Relaxed structures: Ba2ZrTiO6

One point defect at a time was put into Ba2ZrTiO6: O vacancy (next to 2 Zr); H interstitial. The perfect cell has 30 atoms. Its lattice was held, and the atoms relaxed.

A neutral O vacancy (next to 2 Zr) in Ba2ZrTiO6 (P4mm), 30-atom cell, spin-polarized, relaxed in PBE (VASP):
29
Lattice="-4.0415 4.0992 -4.2905 4.1561 4.0992 -4.1795 0.0573 -8.1984 -4.235" pbc="T T T"
O 0.081 -0.006 -12.496
Ti 0.057 0.004 -10.683
O 0.054 1.988 -10.479
O 0.053 -2 -10.414
Ba -2.016 -2.049 -8.455
Ba 2.068 -2.049 -8.399
Ba 2.078 2.053 -8.414
O 0.026 4.065 -8.365
O 0.024 0.049 -8.259
Ti -0.001 0.006 -6.442
O -0.003 -6.193 -6.27
O -2.097 -4.099 -6.308
O 2.091 -4.099 -6.251
O -0.003 -1.998 -6.294
O -1.992 -0.001 -6.252
Zr -0.002 4.102 -6.306
Zr -0.003 -4.108 -6.228
O 1.985 -0.001 -6.198
Zr 4.096 0.002 -6.214
O -0.004 2.004 -6.167
O -2.101 4.099 -6.21
O 2.093 4.099 -6.153
Ba 2.016 -2.046 -4.18
Ba -2.072 2.044 -4.228
Ba 2.01 2.044 -4.173
O -0.032 -4.058 -4.139
O -0.034 -0.04 -3.994
Ti -0.058 -0.014 -2.177
O -0.061 -1.995 -1.969

A neutral H interstitial in Ba2ZrTiO6 (P4mm), 30-atom cell, spin-polarized, relaxed in PBE (VASP):
31
Lattice="-4.0415 4.0992 -4.2905 4.1561 4.0992 -4.1795 0.0573 -8.1984 -4.235" pbc="T T T"
O 0.083 -0.024 -12.58
Ti 0.056 -0.007 -10.623
O 0.054 -2.02 -10.461
O 0.054 1.947 -10.445
Zr 0.053 4.056 -10.429
Ba -1.996 -2.04 -8.362
O 0.026 -0.081 -8.404
O 0.025 -4.161 -8.344
Ba 2.046 -2.04 -8.307
Ba 2.169 2.073 -8.268
O 0.025 4.083 -8.33
H 0.021 0.82 -8.024
O -0.002 1.906 -6.364
O -2.11 -4.125 -6.298
O -0.004 -6.237 -6.184
Zr -0.004 -4.138 -6.221
O 2.104 -4.125 -6.241
O -0.004 -2.008 -6.171
O -1.984 -0.045 -6.197
O -2.113 4.06 -6.23
Zr -0.003 4.068 -6.223
O 2.106 4.06 -6.173
O 1.976 -0.045 -6.143
Ti -0.007 -0.055 -5.963
O -0.032 -4.124 -4.09
O -0.032 0 -4.107
Ba -2.091 2.03 -4.099
Ba 1.921 -2.026 -4.035
Ba 2.026 2.03 -4.044
O -0.061 -2.018 -1.986
Ti -0.062 -0.016 -1.869
